Crystal record: BaNiZnCl6 (P312)

This crystal was modelled from BaMnZnF6 (P312) by replacing Mn by Ni, then replacing F by Cl.

Our DFT code relaxed the cell in r2SCAN, with our DFT code's soft PAW datasets, plane waves to 500 eV, Gaussian smearing of 0.1 eV. A copy was also relaxed with the hybrid HSE06 (our DFT code) and PBEsol (our DFT code).

Computing times, on virtual CPUs of a shared AMD EPYC server
Method | k-points | One run
r2SCAN (our DFT code) | 4×4×4 | 96 s on 1 CPU
PBEsol (our DFT code) | 4×4×4 | 60 s on 1 CPU
r2SCAN+rVV10 (VASP) | 4×4×4 | not given
TASK (VASP) | 4×4×4 | not given
HSE06 (our DFT code) | 4×4×4 | 97 s on 4 CPUs
PBEsol+DMFT (w2dynamics) | 6×6×6 | not given
One run is the wall time to compute the 9-atom cell from scratch, at fixed geometry with those k-points, plus any analysis of its bands, orbitals and charges, which differs between methods. DMFT's k-points and times are for primitive cells, which can have fewer atoms, and one run covers its bands and all the iterations of its loop.

Bulk BaNiZnCl6 was computed with parallel spins. At its relaxed geometry under PBEsol, the lower of two antiparallel starts ends within 15 meV per magnetic atom, so the true order is left open.

data_BaNiZnCl6
_symmetry_space_group_name_H-M 'P312'
_symmetry_Int_Tables_number 149
_cell_length_a 6.364
_cell_length_b 6.364
_cell_length_c 6.675
_cell_angle_alpha 90
_cell_angle_beta 90
_cell_angle_gamma 120
loop_
_atom_site_label
_atom_site_fract_x
_atom_site_fract_y
_atom_site_fract_z
Cl1 0.3767 0.0061 0.2931
Ni1 0.6667 0.3333 0.5
Zn1 0.3333 0.6667 0.5
Ba1 0 0 0

Property | Method and value
Band gap (eV) | r2SCAN gives 2.69, HSE06 gives 4.53, PBEsol gives 1.30
Formation energy (eV/atom) | r2SCAN gives −1.740, HSE06 gives −1.729, PBEsol gives −1.438
Spin moment per atom (μB) | r2SCAN gives 0.22, HSE06 gives 0.22, PBEsol gives 0.22
Volume per atom (Å³) | r2SCAN gives 26.02, HSE06 gives 26.33, PBEsol gives 25.03
Bulk modulus (GPa) | HSE06 gives 36, PBEsol gives 39
Harmonic-mean electron mass (m_e) | PBEsol gives 3.608

In r2SCAN the valence edge is mainly Cl p and Ni d; the conduction edge is mainly Ni d. Dynamical mean-field theory (PBEsol+DMFT in w2dynamics; U = 8.9 eV and J = 0.93 eV on Ni d; a static U of 4 eV on Cl p) describes the paramagnet at 600 K. Such results depend on U and J, and a gap is typically 0.6 eV off. The paramagnet is an insulator, whose states are 47% Ni d just below the gap and 37% just above. It has a gap of about 5.1 eV and unscreened d moments of up to 1.9 μB.

At 0 K, r2SCAN finds no imaginary vibration at the zone centre.